Computed properties of In7AsSb6 (R3m)

The starting structure is that of InSb (F-43m), with 1/7 of the Sb replaced by As in one ordered arrangement.

Structure relaxed by r2SCAN in our DFT code. Relaxed separately: PBEsol (our DFT code).

Computing times, on virtual CPUs of a shared AMD EPYC server
Method | k-points | One run
r2SCAN (our DFT code) | 8×8×8 | 2.7 min on 4 CPUs
PBEsol (our DFT code) | 8×8×8 | 3.8 min on 2 CPUs
MS1 (VASP) | 8×8×8 | not given
HSE06 (our DFT code) | 4×4×4 | 74 s on 8 CPUs
One run is the wall time to compute the 14-atom cell from scratch, at fixed geometry with those k-points, plus any analysis of its bands, orbitals and charges, which differs between methods.

For the thermal conductivity, force constants were fitted to randomly displaced supercells, with k-meshes of their own, for the phonons' Boltzmann equation with three-phonon, four-phonon and isotope scattering. The crystal is perfect, ordered and at its 0 K volume, and conduction and scattering by electrons are left out. With r2SCAN or PBEsol, half of about 90 measured crystals came within a fifth and nine in ten within a factor of 2, not counting the softest and most anharmonic, for which no value is given. Where a gap was too narrow for Born charges, long-range dipole forces are left out, which in tests changed a value by up to about 10%. A random alloy can conduct several times less than an ordered one, and tens of times less if its masses differ widely. A learned potential lacks long-range dipole forces, and is typically 10 to 25% from DFT.

The crystal is trigonal, R3m (No. 160, hexagonal axes), with a = 4.594 Å, c = 78.721 Å. Its sites are As 3a (0, 0, 0.3216); In 3a (0, 0, 0.9978), 3a (0, 0, 0.7129), 3a (0, 0, 0.4279), 3a (0, 0, 0.1429), 3a (0, 0, 0.8579), 3a (0, 0, 0.5729), 3a (0, 0, 0.2879); Sb 3a (0, 0, 0.0339), 3a (0, 0, 0.7489), 3a (0, 0, 0.4639), 3a (0, 0, 0.1789), 3a (0, 0, 0.8939), 3a (0, 0, 0.6089).

At 0 K, r2SCAN finds no imaginary vibration at the zone centre.

Property | Method and value
Formation energy (eV/atom) | r2SCAN gives −0.253, PBEsol gives −0.081
Volume per atom (Å³) | r2SCAN gives 34.25, PBEsol gives 33.69
Mean lattice thermal conductivity at 300 K (W/(m K)) | r2SCAN gives 10.7, PBEsol gives 8.3
Bulk modulus (GPa) | PBEsol gives 44

It has no band gap in r2SCAN, and the states at the Fermi level are mainly Sb p.